Relaxed structures: TiCo3Al2

One point defect at a time was put into TiCo3Al2: Al vacancy (site 2 of 3); Ti-on-Al antisite (site 3 of 3); Ti vacancy. The perfect cell has 36 atoms. Its lattice was held, and the atoms relaxed.

TiCo3Al2 (Cmmm), spin-polarized, relaxed in PBEsol:
{"group": "Cmmm", "cell": {"a": 4.067, "b": 12.204, "c": 5.68}, "sites": [["Al", "2b", 0, 0.5, 0], ["Al", "2c", 0, 0.5, 0.5], ["Al", "4j", 0, 0.1677, 0.5], ["Co", "4k", 0, 0, 0.2548], ["Co", "8n", 0, 0.3324, 0.2487], ["Ti", "4i", 0, 0.1625, 0]]}

A neutral Al vacancy (site 2 of 3) in TiCo3Al2 (Cmmm), 36-atom cell, spin-polarized, relaxed in PBEsol:
{"group": "C2/m", "cell": {"a": 12.067, "b": 12.204, "c": 6.986, "beta": 124.7}, "sites": [["Al", "2a", 0, 0, 0], ["Al", "4h", 0, 0.1677, 0.5], ["Al", "4i", 0.1637, 0.5, 0.3351], ["Al", "4i", 0.1668, 0, 0.8338], ["Al", "8j", 0.1648, 0.3339, 0.8292], ["Co", "4i", 0.0819, 0, 0.4191], ["Co", "4i", 0.086, 0.5, 0.9159], ["Co", "4i", 0.249, 0.5, 0.7524], ["Co", "8j", 0.0833, 0.1679, 0.9174], ["Co", "8j", 0.0838, 0.3314, 0.4161], ["Co", "8j", 0.2498, 0.3327, 0.2492], ["Ti", "4g", 0, 0.3392, 0], ["Ti", "8j", 0.1673, 0.1628, 0.3341]]}

A neutral Ti-on-Al antisite (site 3 of 3) in TiCo3Al2 (Cmmm), 36-atom cell, spin-polarized, relaxed in PBEsol:
36
Lattice="4.0671 0 -5.6803 -2.0335 -6.1021 -5.6803 -2.0335 6.1021 -5.6803" pbc="T T T"
Co 0.001 -0.001 -15.593
Co 0 0.004 -12.803
Ti 0 -1.981 -11.361
Al -2.032 -0.001 -11.362
Al 2.032 -0.001 -11.359
Ti 0 1.981 -11.361
Ti 2.031 4.115 -11.36
Ti 2.039 -4.121 -11.313
Co -2.034 -2.059 -9.954
Co 2.048 2.046 -9.956
Co -0.004 4.051 -9.954
Co -0.019 -4.057 -9.949
Co 2.038 -2.047 -9.943
Co 0 0.004 -9.918
Co -2.03 2.046 -9.94
Ti -2.034 -4.05 -8.52
Al 2.026 -4.057 -8.51
Al 0.006 -2.04 -8.521
Al -2.034 -0.006 -8.52
Al 2.031 -0.004 -8.519
Al 0.008 2.045 -8.531
Al -2.034 4.066 -8.52
Al 2.028 4.062 -8.52
Al 0.002 6.098 -8.522
Co -0.015 -4.056 -7.085
Co -2.033 -2.059 -7.086
Co 2.037 -2.052 -7.087
Co -0.001 -0.001 -7.129
Co -2.037 2.046 -7.101
Co 2.053 2.045 -7.092
Co -0.005 4.055 -7.097
Ti 0.002 -1.987 -5.68
Al 2.034 -0.003 -5.68
Ti -0.006 1.981 -5.728
Co -0.001 0.019 -4.24
Co 0.001 0.019 -1.44

A neutral Ti vacancy in TiCo3Al2 (Cmmm), 36-atom cell, spin-polarized, relaxed in PBEsol:
35
Lattice="4.0671 0 -5.6803 -2.0335 -6.1021 -5.6803 -2.0335 6.1021 -5.6803" pbc="T T T"
Co 0 -0.013 -15.598
Co 0 -0.013 -12.803
Ti 2.017 -4.117 -11.36
Ti -0.078 -2.056 -11.356
Al -2.034 -0.001 -11.361
Ti 0.016 1.985 -11.361
Co 2.021 -2.039 -9.954
Co -2.027 2.049 -9.95
Co 2.028 2.037 -9.954
Co 0.013 4.055 -9.965
Co 0 -4.058 -9.937
Co -2.033 -2.024 -9.915
Co 0.003 -0.002 -9.925
Al 2.034 -4.057 -8.52
Al 0 -2.029 -8.504
Al -2.026 -0.001 -8.517
Al 2.034 0.006 -8.52
Al 0.014 2.049 -8.484
Al 2.034 4.041 -8.52
Co -0.007 -4.053 -7.091
Co -2.046 -2.047 -7.076
Co 2.046 -2.039 -7.087
Co 0.003 0.016 -7.113
Co -2.034 2.044 -7.104
Co 2.039 2.037 -7.087
Co -0.001 4.078 -7.126
Ti 0 -1.962 -5.68
Al -2.01 0.026 -5.684
Al 2.01 0.026 -5.676
Ti -1.956 4.046 -5.685
Co -0.003 0.016 -4.248
Al 0 -2.029 -2.856
Al -0.014 2.049 -2.876
Al 2.026 -0.001 -2.843
Co -0.003 -0.002 -1.436
